Computed properties of Ba2SiSeS4 (Cm)

Ba2SiSeS4 was built from Ba2SiSe5 (Cm) by replacing 80% of the Se by S in an ordered pattern.

Structure relaxed by PBEsol in the program GPAW. Also run on that structure: the hybrid HSE06 (VASP) and MVS (VASP). Relaxed separately: r2SCAN (VASP).

Computing times, on virtual CPUs of a shared Intel Xeon server
Method | k-points | One run
PBEsol (GPAW) | 5×5×5 | 86 s on 2 CPUs
r2SCAN (VASP) | 5×5×5 | not given
MVS (VASP) | 5×5×5 | not given
r2SCAN50 (VASP) | 3×3×3 | not given
HSE06 (VASP) | 3×3×3 | not given
One run is the wall time to compute the 8-atom cell from scratch, at fixed geometry with those k-points, plus any analysis of its bands, orbitals and charges, which differs between methods.

The formation energy's elemental references include the S8 molecule. MVS is the meta-GGA “made very simple”, a forerunner of SCAN.

{"space_group": "Cm (No. 8)", "abc_angstrom": [8.305, 10.028, 6.493], "angles": [90, 127.54, 90], "sites": [["Si", "2a", 0.4758, 0, 0.3444], ["S", "2a", 0.2426, 0, 0.9389], ["Se", "2a", 0.7975, 0, 0.4267], ["S", "2a", 0.7413, 0, 0.0441], ["S", "4b", 0.4718, 0.1882, 0.4862], ["Ba", "4b", 0.4977, 0.2583, 0.9867]]}

Property | Method and value
Band gap (eV) | PBEsol gives 1.05, HSE06 gives 2.08, r2SCAN gives 1.52, MVS gives 1.60
Formation energy (eV/atom) | PBEsol gives −1.345, r2SCAN gives −1.538
Volume per atom (Å³) | PBEsol gives 26.80, r2SCAN gives 28.05
Harmonic-mean electron mass (m_e) | MVS gives 0.994
Harmonic-mean hole mass (m_e) | PBEsol gives 0.77, MVS gives 0.91

In PBEsol the gap is indirect; the valence edge is mainly S p and Se p. r2SCAN50 typically makes a semiconductor's gap 2.2 eV too wide. The hybrid r2SCAN50 in the program VASP disagrees on the band gap, giving 4.50 eV. The machine-learned potential MACE-MPA-0 has no result, as it relaxes the crystal to another structure.

Its PBEsol energy of mixing from Ba2SiSe5 and Ba2SiS5 in the Cm structure is +4 meV/atom.